Relaxed structures: Hf3Rh6Zn2Ga

In Hf3Rh6Zn2Ga, every Rh atom was replaced by Ni, Ir or Au. Each began in the structure of Hf3Rh6Zn2Ga, and the atoms and the lattice relaxed within its symmetry.

Hf3Rh6Zn2Ga (Immm), relaxed in HSEsol:
{"group": "Immm", "cell": {"a": 4.362, "b": 6.218, "c": 13.077}, "sites": [["Ga", "2d", 0, 0.5, 0], ["Hf", "2a", 0, 0, 0], ["Hf", "4i", 0, 0, 0.3315], ["Rh", "4h", 0, 0.2471, 0.5], ["Rh", "8l", 0, 0.2515, 0.1657], ["Zn", "4j", 0, 0.5, 0.3337]]}

Hf3Ni6Zn2Ga (Immm), relaxed in PBEsol:
{"group": "Immm", "cell": {"a": 4.238, "b": 5.987, "c": 12.711}, "sites": [["Ga", "2d", 0, 0.5, 0], ["Hf", "2a", 0, 0, 0], ["Hf", "4i", 0, 0, 0.3312], ["Ni", "4h", 0, 0.2462, 0.5], ["Ni", "8l", 0, 0.2519, 0.1656], ["Zn", "4j", 0, 0.5, 0.3341]]}

Hf3Ni6Zn2Ga (Immm), relaxed in HSE06:
{"group": "Immm", "cell": {"a": 4.274, "b": 6.031, "c": 12.823}, "sites": [["Ga", "2d", 0, 0.5, 0], ["Hf", "2a", 0, 0, 0], ["Hf", "4i", 0, 0, 0.3312], ["Ni", "4h", 0, 0.2448, 0.5], ["Ni", "8l", 0, 0.2522, 0.1654], ["Zn", "4j", 0, 0.5, 0.3342]]}

Hf3Ni6Zn2Ga (Immm), relaxed in HSEsol:
{"group": "Immm", "cell": {"a": 4.233, "b": 5.963, "c": 12.697}, "sites": [["Ga", "2d", 0, 0.5, 0], ["Hf", "2a", 0, 0, 0], ["Hf", "4i", 0, 0, 0.3311], ["Ni", "4h", 0, 0.245, 0.5], ["Ni", "8l", 0, 0.2522, 0.1654], ["Zn", "4j", 0, 0.5, 0.3342]]}

Hf3Ir6Zn2Ga (Immm), relaxed in PBEsol:
{"group": "Immm", "cell": {"a": 4.248, "b": 6.777, "c": 12.745}, "sites": [["Ga", "2d", 0, 0.5, 0], ["Hf", "2a", 0, 0, 0], ["Hf", "4i", 0, 0, 0.3307], ["Ir", "4h", 0, 0.2457, 0.5], ["Ir", "8l", 0, 0.252, 0.1661], ["Zn", "4j", 0, 0.5, 0.3348]]}

Hf3Ir6Zn2Ga (Immm), relaxed in HSE06:
{"group": "Immm", "cell": {"a": 4.31, "b": 6.668, "c": 12.923}, "sites": [["Ga", "2d", 0, 0.5, 0], ["Hf", "2a", 0, 0, 0], ["Hf", "4i", 0, 0, 0.3309], ["Ir", "4h", 0, 0.2457, 0.5], ["Ir", "8l", 0, 0.2522, 0.1658], ["Zn", "4j", 0, 0.5, 0.3346]]}

Hf3Ir6Zn2Ga (Immm), relaxed in HSEsol:
{"group": "Immm", "cell": {"a": 4.276, "b": 6.622, "c": 12.821}, "sites": [["Ga", "2d", 0, 0.5, 0], ["Hf", "2a", 0, 0, 0], ["Hf", "4i", 0, 0, 0.3309], ["Ir", "4h", 0, 0.2459, 0.5], ["Ir", "8l", 0, 0.2522, 0.1658], ["Zn", "4j", 0, 0.5, 0.3346]]}

Hf3Au6Zn2Ga (Immm), relaxed in PBEsol:
{"group": "Immm", "cell": {"a": 4.57, "b": 6.61, "c": 13.718}, "sites": [["Au", "4h", 0, 0.2553, 0.5], ["Au", "8l", 0, 0.2471, 0.1688], ["Ga", "2d", 0, 0.5, 0], ["Hf", "2a", 0, 0, 0], ["Hf", "4i", 0, 0, 0.3349], ["Zn", "4j", 0, 0.5, 0.3324]]}

Hf3Au6Zn2Ga (Immm), relaxed in HSE06:
{"group": "Immm", "cell": {"a": 4.615, "b": 6.651, "c": 13.856}, "sites": [["Au", "4h", 0, 0.2533, 0.5], ["Au", "8l", 0, 0.248, 0.1682], ["Ga", "2d", 0, 0.5, 0], ["Hf", "2a", 0, 0, 0], ["Hf", "4i", 0, 0, 0.334], ["Zn", "4j", 0, 0.5, 0.3329]]}

Hf3Au6Zn2Ga (Immm), relaxed in HSEsol:
{"group": "Immm", "cell": {"a": 4.566, "b": 6.606, "c": 13.707}, "sites": [["Au", "4h", 0, 0.2537, 0.5], ["Au", "8l", 0, 0.2478, 0.1683], ["Ga", "2d", 0, 0.5, 0], ["Hf", "2a", 0, 0, 0], ["Hf", "4i", 0, 0, 0.3343], ["Zn", "4j", 0, 0.5, 0.3328]]}

Hf3Au6Zn2Ga (Immm), held on the lattice of Hf3Rh6Zn2Ga, relaxed in r2SCAN:
{"group": "Immm", "cell": {"a": 4.394, "b": 6.284, "c": 13.17}, "sites": [["Au", "4h", 0, 0.2548, 0.5], ["Au", "8l", 0, 0.2478, 0.1685], ["Ga", "2d", 0, 0.5, 0], ["Hf", "2a", 0, 0, 0], ["Hf", "4i", 0, 0, 0.3351], ["Zn", "4j", 0, 0.5, 0.3326]]}

Hf3Au6Zn2Ga (Immm), held on the lattice of Hf3Rh6Zn2Ga, relaxed in PBEsol:
{"group": "Immm", "cell": {"a": 4.372, "b": 6.258, "c": 13.105}, "sites": [["Au", "4h", 0, 0.2546, 0.5], ["Au", "8l", 0, 0.2478, 0.1684], ["Ga", "2d", 0, 0.5, 0], ["Hf", "2a", 0, 0, 0], ["Hf", "4i", 0, 0, 0.335], ["Zn", "4j", 0, 0.5, 0.3326]]}

Hf3Au6Zn2Ga (Immm), held on the lattice of Hf3Rh6Zn2Ga, relaxed in HSE06:
{"group": "Immm", "cell": {"a": 4.399, "b": 6.275, "c": 13.184}, "sites": [["Au", "4h", 0, 0.2533, 0.5], ["Au", "8l", 0, 0.2485, 0.1679], ["Ga", "2d", 0, 0.5, 0], ["Hf", "2a", 0, 0, 0], ["Hf", "4i", 0, 0, 0.3343], ["Zn", "4j", 0, 0.5, 0.3329]]}

Hf3Au6Zn2Ga (Immm), held on the lattice of Hf3Rh6Zn2Ga, relaxed in HSEsol:
{"group": "Immm", "cell": {"a": 4.362, "b": 6.218, "c": 13.077}, "sites": [["Au", "4h", 0, 0.2536, 0.5], ["Au", "8l", 0, 0.2483, 0.168], ["Ga", "2d", 0, 0.5, 0], ["Hf", "2a", 0, 0, 0], ["Hf", "4i", 0, 0, 0.3345], ["Zn", "4j", 0, 0.5, 0.3328]]}
